Computed properties of Ag2CdIn2S5 (P3m1)

Ag2CdIn2S5 was built from Ag2HgIn2S5 (P3m1; itself made from Cd4HgSe5 by substitution) by replacing Hg by Cd.

PBE+D3(BJ): plane-wave DFT (GPAW), gave the structure

Computing times, on virtual CPUs of a shared server
Method | k-points | One run
PBE+D3(BJ) (GPAW) | 8×8×1 | 4.4 min on 8 CPUs
r2SCAN+rVV10 (VASP) | 8×8×1 | not given
One run is the wall time to compute the 20-atom cell from scratch, at fixed geometry with those k-points, plus any analysis of its bands, orbitals and charges, which differs between methods.

A machine-learned potential finds that this structure, once disturbed, distorts and gains at least 10 meV per atom. The density of states is a broadened average over interpolated bands, and can be 20% or more from the value at the Fermi level itself. The orbitals' densities at the program's own Fermi level add up to more than the PBE+D3(BJ) density of states. Two such values in three are over 10% too low, and some by half. The formation energy's elemental references include the S8 molecule.

The crystal is trigonal (P3m1). Its primitive cell in extended XYZ format, in Å:
20
Lattice="4.0853 0 0 -2.0427 3.538 0 0 0 35.2755" pbc="T T T"
S 0 0 0.192
S 0 0 8.716
S 0 0 15.173
S 0 0 21.904
S 0 0 28.653
S 0 2.359 5.269
S 0 2.359 11.952
S 0 2.359 18.445
S 0 2.359 25.154
S 0 2.359 32.039
Ag 0 0 11.496
Ag 0 0 17.611
Ag 0 0 24.596
Ag 0 2.359 14.493
In 0 0 3.756
In 0 0 31.108
In 0 2.359 7.688
In 0 2.359 20.846
Cd 0 2.359 27.569
Cd 0 2.359 34.914

Formation energy (eV/atom): PBE+D3(BJ) gives −0.315
Volume per atom (Å³): PBE+D3(BJ) gives 25.49
Density of states within 0.4 eV of E_F (states/eV per atom): PBE+D3(BJ) gives 0.38

It has no band gap in PBE+D3(BJ), and the states at the Fermi level are mainly S p and Ag d.